Relaxed structures: NbW2

Biaxial strain was applied to NbW2 in the (001) plane. Positive strain is tensile. Indices refer to the conventional cell of the ordered crystal (Fmmm). On the cubic axes of the simpler crystal in which Nb and W aren't told apart, (001) is of the type {110}. The atoms and the rest of the lattice relaxed, so that the only stress is the imposed one.

NbW2 (Fmmm), +0.8% biaxial strain in the (001) plane, relaxed in PBE (VASP):
{"group": "Fmmm", "cell": {"a": 3.234, "b": 4.587, "c": 13.596}, "sites": [["Nb", "4b", 0, 0, 0.5], ["W", "8i", 0, 0, 0.1693]]}

NbW2 (Fmmm), +1.6% biaxial strain in the (001) plane, relaxed in PBE (VASP):
{"group": "Fmmm", "cell": {"a": 3.26, "b": 4.624, "c": 13.492}, "sites": [["Nb", "4b", 0, 0, 0.5], ["W", "8i", 0, 0, 0.1693]]}

NbW2 (Fmmm), +2.4% biaxial strain in the (001) plane, relaxed in PBE (VASP):
{"group": "Fmmm", "cell": {"a": 3.286, "b": 4.66, "c": 13.392}, "sites": [["Nb", "4b", 0, 0, 0.5], ["W", "8i", 0, 0, 0.1694]]}

NbW2 (Fmmm), +2.4% biaxial strain in the (001) plane, other dimensions held, relaxed in PBE (VASP):
{"group": "Fmmm", "cell": {"a": 3.286, "b": 4.66, "c": 13.7}, "sites": [["Nb", "4b", 0, 0, 0.5], ["W", "8i", 0, 0, 0.1697]]}
